Relaxed structures: Pt7In

In Pt7In, one In atom in 4 was replaced by Ag, Sn or Pb. All runs used one cell of 32 atoms, in which the atoms and the lattice relaxed.

Pt7In (Fm-3m), relaxed in optPBE-vdW (VASP):
{"group": "Fm-3m", "cell": {"a": 8.056}, "sites": [["In", "4b", 0, 0, 0.5], ["Pt", "4a", 0, 0, 0], ["Pt", "24d", 0, 0.25, 0.25]]}

Pt7In (Fm-3m), relaxed in HSE12 (our DFT code):
{"group": "Fm-3m", "cell": {"a": 7.92}, "sites": [["In", "4b", 0, 0, 0.5], ["Pt", "4a", 0, 0, 0], ["Pt", "24d", 0, 0.25, 0.25]]}

Ag substituting for In in Pt7In (Fm-3m), 1 in 4, relaxed in r2SCAN (our DFT code):
{"group": "Pm-3m", "cell": {"a": 7.938}, "sites": [["Ag", "1b", 0.5, 0.5, 0.5], ["In", "3d", 0, 0, 0.5], ["Pt", "1a", 0, 0, 0], ["Pt", "3c", 0, 0.5, 0.5], ["Pt", "12i", 0, 0.2502, 0.2502], ["Pt", "12j", 0.2499, 0.2499, 0.5]]}

Ag substituting for In in Pt7In (Fm-3m), 1 in 4, relaxed in PBEsol (our DFT code):
{"group": "Pm-3m", "cell": {"a": 7.893}, "sites": [["Ag", "1b", 0.5, 0.5, 0.5], ["In", "3d", 0, 0, 0.5], ["Pt", "1a", 0, 0, 0], ["Pt", "3c", 0, 0.5, 0.5], ["Pt", "12i", 0, 0.2503, 0.2503], ["Pt", "12j", 0.2503, 0.2503, 0.5]]}

Ag substituting for In in Pt7In (Fm-3m), 1 in 4, relaxed in optPBE-vdW (VASP):
{"group": "Pm-3m", "cell": {"a": 8.041}, "sites": [["Ag", "1b", 0.5, 0.5, 0.5], ["In", "3d", 0, 0, 0.5], ["Pt", "1a", 0, 0, 0], ["Pt", "3c", 0, 0.5, 0.5], ["Pt", "12i", 0, 0.2503, 0.2503], ["Pt", "12j", 0.2501, 0.2501, 0.5]]}

Ag substituting for In in Pt7In (Fm-3m), 1 in 4, relaxed in HSE06 (our DFT code):
{"group": "Pm-3m", "cell": {"a": 7.915}, "sites": [["Ag", "1b", 0.5, 0.5, 0.5], ["In", "3d", 0, 0, 0.5], ["Pt", "1a", 0, 0, 0], ["Pt", "3c", 0, 0.5, 0.5], ["Pt", "12i", 0, 0.2502, 0.2502], ["Pt", "12j", 0.2498, 0.2498, 0.5]]}

Ag substituting for In in Pt7In (Fm-3m), 1 in 4, relaxed in HSE12 (our DFT code):
{"group": "Pm-3m", "cell": {"a": 7.906}, "sites": [["Ag", "1b", 0.5, 0.5, 0.5], ["In", "3d", 0, 0, 0.5], ["Pt", "1a", 0, 0, 0], ["Pt", "3c", 0, 0.5, 0.5], ["Pt", "12i", 0, 0.2502, 0.2502], ["Pt", "12j", 0.2497, 0.2497, 0.5]]}

Sn substituting for In in Pt7In (Fm-3m), 1 in 4, relaxed in r2SCAN (our DFT code):
{"group": "Pm-3m", "cell": {"a": 7.956}, "sites": [["In", "3d", 0, 0, 0.5], ["Pt", "1a", 0, 0, 0], ["Pt", "3c", 0, 0.5, 0.5], ["Pt", "12i", 0, 0.2495, 0.2495], ["Pt", "12j", 0.2499, 0.2499, 0.5], ["Sn", "1b", 0.5, 0.5, 0.5]]}

Sn substituting for In in Pt7In (Fm-3m), 1 in 4, relaxed in PBEsol (our DFT code):
{"group": "Pm-3m", "cell": {"a": 7.913}, "sites": [["In", "3d", 0, 0, 0.5], ["Pt", "1a", 0, 0, 0], ["Pt", "3c", 0, 0.5, 0.5], ["Pt", "12i", 0, 0.2495, 0.2495], ["Pt", "12j", 0.2498, 0.2498, 0.5], ["Sn", "1b", 0.5, 0.5, 0.5]]}

Sn substituting for In in Pt7In (Fm-3m), 1 in 4, relaxed in optPBE-vdW (VASP):
{"group": "Pm-3m", "cell": {"a": 8.061}, "sites": [["In", "3d", 0, 0, 0.5], ["Pt", "1a", 0, 0, 0], ["Pt", "3c", 0, 0.5, 0.5], ["Pt", "12i", 0, 0.2495, 0.2495], ["Pt", "12j", 0.2497, 0.2497, 0.5], ["Sn", "1b", 0.5, 0.5, 0.5]]}

Sn substituting for In in Pt7In (Fm-3m), 1 in 4, relaxed in HSE06 (our DFT code):
{"group": "Pm-3m", "cell": {"a": 7.933}, "sites": [["In", "3d", 0, 0, 0.5], ["Pt", "1a", 0, 0, 0], ["Pt", "3c", 0, 0.5, 0.5], ["Pt", "12i", 0, 0.2495, 0.2495], ["Pt", "12j", 0.2501, 0.2501, 0.5], ["Sn", "1b", 0.5, 0.5, 0.5]]}

Sn substituting for In in Pt7In (Fm-3m), 1 in 4, relaxed in HSE12 (our DFT code):
{"group": "Pm-3m", "cell": {"a": 7.924}, "sites": [["In", "3d", 0, 0, 0.5], ["Pt", "1a", 0, 0, 0], ["Pt", "3c", 0, 0.5, 0.5], ["Pt", "12i", 0, 0.2494, 0.2494], ["Pt", "12j", 0.2501, 0.2501, 0.5], ["Sn", "1b", 0.5, 0.5, 0.5]]}

Pb substituting for In in Pt7In (Fm-3m), 1 in 4, relaxed in r2SCAN (our DFT code):
{"group": "Pm-3m", "cell": {"a": 7.973}, "sites": [["In", "3d", 0, 0, 0.5], ["Pb", "1b", 0.5, 0.5, 0.5], ["Pt", "1a", 0, 0, 0], ["Pt", "3c", 0, 0.5, 0.5], ["Pt", "12i", 0, 0.2488, 0.2488], ["Pt", "12j", 0.2467, 0.2467, 0.5]]}

Pb substituting for In in Pt7In (Fm-3m), 1 in 4, relaxed in PBEsol (our DFT code):
{"group": "Pm-3m", "cell": {"a": 7.928}, "sites": [["In", "3d", 0, 0, 0.5], ["Pb", "1b", 0.5, 0.5, 0.5], ["Pt", "1a", 0, 0, 0], ["Pt", "3c", 0, 0.5, 0.5], ["Pt", "12i", 0, 0.2489, 0.2489], ["Pt", "12j", 0.247, 0.247, 0.5]]}

Pb substituting for In in Pt7In (Fm-3m), 1 in 4, relaxed in optPBE-vdW (VASP):
{"group": "Pm-3m", "cell": {"a": 8.079}, "sites": [["In", "3d", 0, 0, 0.5], ["Pb", "1b", 0.5, 0.5, 0.5], ["Pt", "1a", 0, 0, 0], ["Pt", "3c", 0, 0.5, 0.5], ["Pt", "12i", 0, 0.2488, 0.2488], ["Pt", "12j", 0.2465, 0.2465, 0.5]]}

Pb substituting for In in Pt7In (Fm-3m), 1 in 4, relaxed in HSE06 (our DFT code):
{"group": "Pm-3m", "cell": {"a": 7.949}, "sites": [["In", "3d", 0, 0, 0.5], ["Pb", "1b", 0.5, 0.5, 0.5], ["Pt", "1a", 0, 0, 0], ["Pt", "3c", 0, 0.5, 0.5], ["Pt", "12i", 0, 0.2487, 0.2487], ["Pt", "12j", 0.2472, 0.2472, 0.5]]}

Pb substituting for In in Pt7In (Fm-3m), 1 in 4, relaxed in HSE12 (our DFT code):
{"group": "Pm-3m", "cell": {"a": 7.939}, "sites": [["In", "3d", 0, 0, 0.5], ["Pb", "1b", 0.5, 0.5, 0.5], ["Pt", "1a", 0, 0, 0], ["Pt", "3c", 0, 0.5, 0.5], ["Pt", "12i", 0, 0.2485, 0.2485], ["Pt", "12j", 0.2472, 0.2472, 0.5]]}
